Relaxed structures: Cr2GaSe4

One point defect at a time was put into Cr2GaSe4: Ga vacancy; Se-on-Ga antisite; Se interstitial. The perfect cell has 28 atoms. Its lattice was held, and the atoms relaxed.

Cr2GaSe4 (Fd-3m), spin-polarized, relaxed in PBEsol:
{"group": "Fd-3m", "origin": 2, "cell": {"a": 10.531}, "sites": [["Cr", "16c", 0, 0, 0], ["Ga", "8b", 0.125, 0.125, 0.625], ["Se", "32e", 0.0119, 0.0119, 0.2381]]}

A neutral Ga vacancy in Cr2GaSe4 (Fd-3m), 28-atom cell, spin-polarized, relaxed in PBEsol:
{"group": "P-4m2", "cell": {"a": 7.447, "c": 10.531}, "sites": [["Cr", "4j", 0, 0.2502, 0.3719], ["Cr", "4k", 0.2384, 0.5, 0.1279], ["Ga", "1c", 0.5, 0.5, 0.5], ["Ga", "2g", 0, 0.5, 0.7564], ["Se", "4j", 0, 0.2283, 0.6152], ["Se", "4j", 0, 0.2702, 0.1378], ["Se", "4k", 0.2272, 0.5, 0.3658], ["Se", "4k", 0.2733, 0.5, 0.8878]]}

A neutral Se-on-Ga antisite in Cr2GaSe4 (Fd-3m), 28-atom cell, spin-polarized, relaxed in PBEsol:
28
Lattice="0 -5.2655 -5.2655 0 -5.2655 5.2655 -10.5311 0 0" pbc="T T T"
Se -1.111 -4.191 -4.143
Se -9.368 -6.495 -4.016
Cr -1.359 -6.628 -3.883
Cr -9.193 -3.986 -3.931
Se -3.867 -6.702 -3.809
Se -6.705 -3.855 -3.78
Ga -7.912 -7.899 -2.612
Se -3.836 -9.082 -1.429
Se -1.514 -6.699 -1.398
Se -9.147 -3.838 -1.408
Se -6.705 -1.465 -1.39
Cr -1.297 -9.197 -1.314
Cr -4.044 -6.531 -1.291
Cr -6.611 -3.984 -1.261
Cr -9.193 -1.314 -1.26
Se -9.315 -9.327 -1.184
Se -4.163 -4.075 -1.171
Se -6.533 -6.489 -1.138
Se -1.111 -1.102 -1.055
Ga -5.248 -10.514 0.003
Ga -0.063 -5.296 0.05
Se -4.238 -6.388 1.143
Se -6.533 -4.107 1.244
Cr -4.044 -3.954 1.285
Cr -6.657 -6.614 1.368
Se -9.146 -6.739 1.494
Se -1.514 -3.848 1.454
Se -2.176 -7.493 2.248

A neutral Se interstitial in Cr2GaSe4 (Fd-3m), 28-atom cell, spin-polarized, relaxed in PBEsol:
29
Lattice="0 -5.2655 -5.2655 0 -5.2655 5.2655 -10.5311 0 0" pbc="T T T"
Ga -5.171 -5.187 -5.175
Se -9.281 -6.325 -4.056
Se -6.691 -3.823 -3.727
Ga -7.76 -7.814 -2.667
Se -10.224 -4.181 -1.878
Se -1.458 -6.845 -1.557
Cr -3.886 -6.632 -1.364
Se -3.848 -4.103 -1.245
Cr -6.316 -3.888 -1.233
Cr -8.972 -1.241 -1.212
Se -6.358 -6.398 -1.146
Se -8.555 -3.545 -0.374
Ga -0.111 -5.654 0.165
Se -1.217 -9.32 0.967
Se -3.906 -6.478 1.15
Cr -9.221 -9.174 1.187
Cr -1.248 -1.3 1.22
Se -6.189 -4.087 1.271
Cr -3.769 -3.973 1.268
Se -1.315 -3.82 1.347
Cr -6.4 -6.586 1.352
Se -3.739 -1.457 1.4
Se -8.896 -6.754 1.55
Ga -2.445 -7.885 2.592
Cr -1.267 -3.987 3.788
Se -3.766 -3.86 3.783
Se -6.475 -6.63 3.854
Se -1.01 -6.429 3.992
Se -9.258 -4.007 3.965
